Relaxed structures: CaCrO4

Biaxial strain was applied to CaCrO4 in the (001) plane. Positive strain is tensile. The atoms and the rest of the lattice relaxed, so that the only stress is the imposed one.

CaCrO4 (I41/amd), relaxed in PBE (VASP):
{"group": "I4_1/amd", "origin": 2, "cell": {"a": 7.337, "c": 6.314}, "sites": [["Ca", "4b", 0, 0.25, 0.375], ["Cr", "4a", 0, 0.25, 0.875], ["O", "16h", 0, 0.0708, 0.7153]]}

CaCrO4 (I41/amd), relaxed in revPBE (SIESTA):
{"group": "I4_1/amd", "origin": 2, "cell": {"a": 7.443, "c": 6.379}, "sites": [["Ca", "4b", 0, 0.25, 0.375], ["Cr", "4a", 0, 0.25, 0.875], ["O", "16h", 0, 0.0727, 0.716]]}

CaCrO4 (I41/amd), -1.5% biaxial strain in the (001) plane, relaxed in PBE (VASP):
{"group": "I4_1/amd", "origin": 2, "cell": {"a": 7.227, "c": 6.368}, "sites": [["Ca", "4b", 0, 0.25, 0.375], ["Cr", "4a", 0, 0.25, 0.875], ["O", "16h", 0, 0.0687, 0.7163]]}

CaCrO4 (I41/amd), -1.5% biaxial strain in the (001) plane, relaxed in revPBE (SIESTA):
{"group": "I4_1/amd", "origin": 2, "cell": {"a": 7.332, "c": 6.432}, "sites": [["Ca", "4b", 0, 0.25, 0.375], ["Cr", "4a", 0, 0.25, 0.875], ["O", "16h", 0, 0.0704, 0.7171]]}

CaCrO4 (I41/amd), -0.75% biaxial strain in the (001) plane, relaxed in PBE (VASP):
{"group": "I4_1/amd", "origin": 2, "cell": {"a": 7.282, "c": 6.34}, "sites": [["Ca", "4b", 0, 0.25, 0.375], ["Cr", "4a", 0, 0.25, 0.875], ["O", "16h", 0, 0.0697, 0.7158]]}

CaCrO4 (I41/amd), -0.75% biaxial strain in the (001) plane, relaxed in revPBE (SIESTA):
{"group": "I4_1/amd", "origin": 2, "cell": {"a": 7.387, "c": 6.404}, "sites": [["Ca", "4b", 0, 0.25, 0.375], ["Cr", "4a", 0, 0.25, 0.875], ["O", "16h", 0, 0.0716, 0.7165]]}

CaCrO4 (I41/amd), +0.75% biaxial strain in the (001) plane, relaxed in PBE (VASP):
{"group": "I4_1/amd", "origin": 2, "cell": {"a": 7.392, "c": 6.291}, "sites": [["Ca", "4b", 0, 0.25, 0.375], ["Cr", "4a", 0, 0.25, 0.875], ["O", "16h", 0, 0.0719, 0.7147]]}

CaCrO4 (I41/amd), +0.75% biaxial strain in the (001) plane, relaxed in revPBE (SIESTA):
{"group": "I4_1/amd", "origin": 2, "cell": {"a": 7.499, "c": 6.355}, "sites": [["Ca", "4b", 0, 0.25, 0.375], ["Cr", "4a", 0, 0.25, 0.875], ["O", "16h", 0, 0.0738, 0.7154]]}

CaCrO4 (I41/amd), +1.5% biaxial strain in the (001) plane, relaxed in PBE (VASP):
{"group": "I4_1/amd", "origin": 2, "cell": {"a": 7.447, "c": 6.269}, "sites": [["Ca", "4b", 0, 0.25, 0.375], ["Cr", "4a", 0, 0.25, 0.875], ["O", "16h", 0, 0.073, 0.7142]]}

CaCrO4 (I41/amd), +1.5% biaxial strain in the (001) plane, relaxed in revPBE (SIESTA):
{"group": "I4_1/amd", "origin": 2, "cell": {"a": 7.555, "c": 6.334}, "sites": [["Ca", "4b", 0, 0.25, 0.375], ["Cr", "4a", 0, 0.25, 0.875], ["O", "16h", 0, 0.075, 0.7149]]}

CaCrO4 (I41/amd), +1.5% biaxial strain in the (001) plane, other dimensions held, relaxed in PBE (VASP):
{"group": "I4_1/amd", "origin": 2, "cell": {"a": 7.447, "c": 6.314}, "sites": [["Ca", "4b", 0, 0.25, 0.375], ["Cr", "4a", 0, 0.25, 0.875], ["O", "16h", 0, 0.0731, 0.715]]}

CaCrO4 (I41/amd), +1.5% biaxial strain in the (001) plane, other dimensions held, relaxed in revPBE (SIESTA):
{"group": "I4_1/amd", "origin": 2, "cell": {"a": 7.555, "c": 6.379}, "sites": [["Ca", "4b", 0, 0.25, 0.375], ["Cr", "4a", 0, 0.25, 0.875], ["O", "16h", 0, 0.0751, 0.7157]]}
